Relaxed structures: Ti4Al2CN

Biaxial strain was applied to Ti4Al2CN in the (0001) plane. Positive strain is tensile. The atoms and the rest of the lattice relaxed, so that the only stress is the imposed one.

Ti4Al2CN (P-3m1), -0.5% biaxial strain in the (0001) plane, relaxed in PBEsol (Quantum ESPRESSO):
{"group": "P-3m1", "cell": {"a": 2.989, "c": 13.597}, "sites": [["Al", "2d", "1/3", "2/3", 0.7518], ["C", "1b", 0, 0, 0.5], ["N", "1a", 0, 0, 0], ["Ti", "2d", "1/3", "2/3", 0.0836], ["Ti", "2d", "1/3", "2/3", 0.415]]}

Ti4Al2CN (P-3m1), -0.5% biaxial strain in the (0001) plane, relaxed in PBE (VASP):
{"group": "P-3m1", "cell": {"a": 3.019, "c": 13.71}, "sites": [["Al", "2d", "1/3", "2/3", 0.7517], ["C", "1b", 0, 0, 0.5], ["N", "1a", 0, 0, 0], ["Ti", "2d", "1/3", "2/3", 0.084], ["Ti", "2d", "1/3", "2/3", 0.415]]}

Ti4Al2CN (P-3m1), -1% biaxial strain in the (0001) plane, relaxed in PBEsol (Quantum ESPRESSO):
{"group": "P-3m1", "cell": {"a": 2.974, "c": 13.638}, "sites": [["Al", "2d", "1/3", "2/3", 0.7518], ["C", "1b", 0, 0, 0.5], ["N", "1a", 0, 0, 0], ["Ti", "2d", "1/3", "2/3", 0.0838], ["Ti", "2d", "1/3", "2/3", 0.415]]}

Ti4Al2CN (P-3m1), -1% biaxial strain in the (0001) plane, relaxed in PBE (VASP):
{"group": "P-3m1", "cell": {"a": 3.004, "c": 13.752}, "sites": [["Al", "2d", "1/3", "2/3", 0.7517], ["C", "1b", 0, 0, 0.5], ["N", "1a", 0, 0, 0], ["Ti", "2d", "1/3", "2/3", 0.0843], ["Ti", "2d", "1/3", "2/3", 0.4149]]}

Ti4Al2CN (P-3m1), -1.5% biaxial strain in the (0001) plane, relaxed in PBEsol (Quantum ESPRESSO):
{"group": "P-3m1", "cell": {"a": 2.959, "c": 13.676}, "sites": [["Al", "2d", "1/3", "2/3", 0.7518], ["C", "1b", 0, 0, 0.5], ["N", "1a", 0, 0, 0], ["Ti", "2d", "1/3", "2/3", 0.084], ["Ti", "2d", "1/3", "2/3", 0.4149]]}

Ti4Al2CN (P-3m1), -1.5% biaxial strain in the (0001) plane, relaxed in PBE (VASP):
{"group": "P-3m1", "cell": {"a": 2.989, "c": 13.791}, "sites": [["Al", "2d", "1/3", "2/3", 0.7516], ["C", "1b", 0, 0, 0.5], ["N", "1a", 0, 0, 0], ["Ti", "2d", "1/3", "2/3", 0.0845], ["Ti", "2d", "1/3", "2/3", 0.4148]]}

Ti4Al2CN (P-3m1), -1.5% biaxial strain in the (0001) plane, other dimensions held, relaxed in PBEsol (Quantum ESPRESSO):
{"group": "P-3m1", "cell": {"a": 2.959, "c": 13.554}, "sites": [["Al", "2d", "1/3", "2/3", 0.7517], ["C", "1b", 0, 0, 0.5], ["N", "1a", 0, 0, 0], ["Ti", "2d", "1/3", "2/3", 0.0843], ["Ti", "2d", "1/3", "2/3", 0.4144]]}

Ti4Al2CN (P-3m1), -1.5% biaxial strain in the (0001) plane, other dimensions held, relaxed in PBE (VASP):
{"group": "P-3m1", "cell": {"a": 2.989, "c": 13.668}, "sites": [["Al", "2d", "1/3", "2/3", 0.7516], ["C", "1b", 0, 0, 0.5], ["N", "1a", 0, 0, 0], ["Ti", "2d", "1/3", "2/3", 0.0848], ["Ti", "2d", "1/3", "2/3", 0.4144]]}
